Relaxed structures: InAlP2

One point defect at a time was put into InAlP2: In-on-Al antisite; P vacancy (next to 3 Al and 1 In). The perfect cell has 28 atoms. Its lattice was held, and the atoms relaxed.

A neutral In-on-Al antisite in InAlP2 (R3m), 28-atom cell, relaxed in PBEsol (VASP):
{"group": "R3", "cell": {"a": 10.608, "c": 19.661}, "sites": [["Al", "9b", 0.0447, 0.2351, 0.8819], ["Al", "9b", 0.1438, 0.7124, 0.2141], ["In", "3a", 0, 0, 0.2149], ["In", "3a", 0, 0, 0.7138], ["In", "9b", 0.0486, 0.2406, 0.3816], ["In", "9b", 0.1405, 0.7147, 0.7122], ["P", "3a", 0, 0, 0.0875], ["P", "3a", 0, 0, 0.5843], ["P", "9b", 0.0492, 0.2379, 0.7625], ["P", "9b", 0.0508, 0.2517, 0.253], ["P", "9b", 0.1403, 0.712, 0.5832], ["P", "9b", 0.1435, 0.7148, 0.0946]]}

A neutral P vacancy (next to 3 Al and 1 In) in InAlP2 (R3m), 28-atom cell, spin-polarized, relaxed in PBEsol (VASP):
{"group": "R3", "cell": {"a": 10.608, "c": 19.661}, "sites": [["Al", "3a", 0, 0, 0.6453], ["Al", "9b", 0.0438, 0.2306, 0.3053], ["Al", "9b", 0.1306, 0.7194, 0.6484], ["In", "3a", 0, 0, 0.0967], ["In", "9b", 0.0456, 0.2433, 0.8126], ["In", "9b", 0.1426, 0.7177, 0.147], ["P", "3a", 0, 0, 0.5261], ["P", "9b", 0.0382, 0.2346, 0.6813], ["P", "9b", 0.0435, 0.2147, 0.1839], ["P", "9b", 0.1444, 0.7107, 0.0159], ["P", "9b", 0.145, 0.7122, 0.5287]]}
